Relaxed structures: Ge7Si5

In Ge7Si5, every Ge atom was replaced by C or Sn. Each began in the structure of Ge7Si5, and the atoms and the lattice relaxed within its symmetry.

Ge7Si5 (C2), relaxed in PBEsol (our DFT code):
{"group": "C2", "cell": {"a": 12.442, "b": 5.561, "c": 7.866, "beta": 108.44}, "sites": [["Ge", "2b", 0, 0.3358, 0.5], ["Ge", "4c", 0.1638, 0.832, 0.8294], ["Ge", "4c", 0.1643, 0.5781, 0.0832], ["Ge", "4c", 0.1665, 0.8385, 0.3359], ["Si", "2a", 0, 0.3237, 0], ["Si", "4c", 0, 0.0868, 0.2491], ["Si", "4c", 0.166, 0.5848, 0.5821]]}

Ge7Si5 (C2), relaxed in optB88-vdW (SIESTA):
{"group": "C2", "cell": {"a": 12.691, "b": 5.672, "c": 8.021, "beta": 108.46}, "sites": [["Ge", "2b", 0, 0.3362, 0.5], ["Ge", "4c", 0.1638, 0.8321, 0.8293], ["Ge", "4c", 0.1641, 0.5778, 0.0831], ["Ge", "4c", 0.1664, 0.8386, 0.336], ["Si", "2a", 0, 0.3228, 0], ["Si", "4c", 0, 0.0872, 0.7512], ["Si", "4c", 0.1661, 0.5849, 0.5822]]}

C7Si5 (C2), relaxed in r2SCAN (our DFT code):
{"group": "C2", "cell": {"a": 9.52, "b": 4.295, "c": 6.046, "beta": 108.44}, "sites": [["C", "2b", 0, 0.3163, 0.5], ["C", "4c", 0.1708, 0.7967, 0.3155], ["C", "4c", 0.1841, 0.618, 0.0796], ["C", "4c", 0.1863, 0.8458, 0.8616], ["Si", "2a", 0, 0.4108, 0], ["Si", "4c", 0.0003, 0.0564, 0.256], ["Si", "4c", 0.1723, 0.5696, 0.589]]}

Sn7Si5 (C2), relaxed in r2SCAN (our DFT code):
{"group": "C2", "cell": {"a": 13.635, "b": 6.106, "c": 8.589, "beta": 108.19}, "sites": [["Si", "2a", 0, 0.2956, 0], ["Si", "4c", 0.0006, 0.0975, 0.2434], ["Si", "4c", 0.1639, 0.5912, 0.5772], ["Sn", "2b", 0, 0.343, 0.5], ["Sn", "4c", 0.1552, 0.8292, 0.8201], ["Sn", "4c", 0.1579, 0.5595, 0.0825], ["Sn", "4c", 0.1663, 0.8533, 0.3392]]}

Sn7Si5 (C2), relaxed in optB88-vdW (SIESTA):
{"group": "C2", "cell": {"a": 13.862, "b": 6.208, "c": 8.731, "beta": 108.17}, "sites": [["Si", "2a", 0, 0.2954, 0], ["Si", "4c", 0.0006, 0.0977, 0.2433], ["Si", "4c", 0.1638, 0.5915, 0.5772], ["Sn", "2b", 0, 0.3429, 0.5], ["Sn", "4c", 0.1551, 0.8291, 0.8205], ["Sn", "4c", 0.1581, 0.5593, 0.0827], ["Sn", "4c", 0.1663, 0.8532, 0.3389]]}
